Crystal record: LiSi2As3 (Imm2)

LiSi2As3 was modelled from CuSi2P3 (Imm2) by replacing Cu by Li, then replacing P by As.

How was it computed?
We optimised the atoms and lattice with plane-wave r2SCAN in our DFT code, keeping the symmetry. For comparison we relaxed it with the hybrid HSE06 (our DFT code), PBEsol (our DFT code) and the machine-learned potential SevenNet-l3i5.

Computing times, on virtual CPUs of a shared AMD EPYC server
Method | k-points | One run
r2SCAN (our DFT code) | 10×10×10 | 1.8 min on 1 CPU
PBEsol (our DFT code) | 10×10×10 | 66 s on 1 CPU
r2SCAN+SOC (our DFT code) | 10×10×10 | 2.1 min on 2 CPUs
r2SCAN-L (VASP) | 10×10×10 | not given
HSE06 (our DFT code) | 10×10×10 | 62 s on 12 CPUs
SevenNet-l3i5 | n/a | under 1 s on 1 CPU
One run is the wall time to compute the 6-atom cell from scratch, at fixed geometry with those k-points, plus any analysis of its bands, orbitals and charges, which differs between methods.

Where are the atoms?
data_LiSi2As3
_symmetry_space_group_name_H-M 'Imm2'
_symmetry_Int_Tables_number 44
_cell_length_a 3.831
_cell_length_b 11.727
_cell_length_c 5.745
_cell_angle_alpha 90
_cell_angle_beta 90
_cell_angle_gamma 90
loop_
_atom_site_label
_atom_site_fract_x
_atom_site_fract_y
_atom_site_fract_z
Si1 0 0.3352 0.9857
As1 0.5 0 0.2697
As2 0 0.1725 0.7382
Li1 0 0 0.0038

What does the calculation predict?
Property | r2SCAN | HSE06 | PBEsol | SevenNet-l3i5
Band gap (eV) | 0.36 | 0.68 | 0.03 | n/a
Formation energy (eV/atom) | −0.270 | −0.256 | −0.173 | −0.220
Volume per atom (Å³) | 21.51 | 21.44 | 21.32 | 22.12
Bulk modulus (GPa) | n/a | 58 | 54 | 59
Shear modulus (GPa) | n/a | 32 | 25 | 20
Debye temperature from elasticity (K) | n/a | 352 | 310 | 278
Highest phonon at Γ (cm⁻¹) | 423 | 431 | 414 | 392

In r2SCAN the gap is direct; the valence edge is mainly As p.

What is known of its stability?
At 0 K, r2SCAN finds no imaginary vibration at the zone centre.